Tetragonal BaScAl from first principles

BaScAl was modelled from BaScSn (P4/nmm) by replacing Sn by Al.

The geometry is from r2SCAN (our DFT code, 500 eV cutoff) under symmetry constraints. Values from the hybrid HSE06 (our DFT code), PBEsol (our DFT code) and the machine-learned potential SevenNet-l3i5 follow a separate relaxation.

Computing times, on virtual CPUs of a shared AMD EPYC server
Method | k-points | One run
r2SCAN (our DFT code) | 8×8×5 | 54 s on 1 CPU
PBEsol (our DFT code) | 8×8×5 | 28 s on 1 CPU
revTPSS (VASP) | 8×8×5 | not given
HISS (our DFT code) | 7×7×4 | 37 s on 4 CPUs
HSE06 (our DFT code) | 7×7×4 | 38 s on 4 CPUs
SevenNet-l3i5 | n/a | under 1 s on 1 CPU
One run is the wall time to compute the 6-atom cell from scratch, at fixed geometry with those k-points, plus any analysis of its bands, orbitals and charges, which differs between methods.

HSE06 tends to make a metal's bands too wide and its moments too large, so a GGA is often nearer to measurement. The density of states is a broadened average over interpolated bands, and can be 20% or more from the value at the Fermi level itself.

The crystal is tetragonal (P4/nmm). Its primitive cell in POSCAR format:
BaScAl
1.0
5.0458 0 0
0 5.0458 0
0 0 7.8538
Sc Al Ba
2 2 2
Direct
0 0 0
0.5 0.5 0
0.5 0 0.8115
0 0.5 0.1885
0.5 0 0.3522
0 0.5 0.6478

Property | r2SCAN | HSE06 | PBEsol | SevenNet-l3i5
Formation energy (eV/atom) | −0.218 | −0.225 | −0.141 | −0.194
Volume per atom (Å³) | 33.33 | 33.34 | 31.56 | 33.48
Bulk modulus (GPa) | n/a | 31 | 30 | 27
Density of states at E_F (states/eV per atom) | 0.47 | 0.32 | 0.83 | n/a
Shear modulus (GPa) | n/a | 19 | 15 | 12
Debye temperature from elasticity (K) | n/a | 242 | 215 | 190
Highest phonon at Γ (cm⁻¹) | n/a | 239 | 241 | 217

It has no band gap in r2SCAN. It has none in HISS or HSE06 either.

At 0 K, PBEsol finds no imaginary vibration in a supercell of 48 atoms.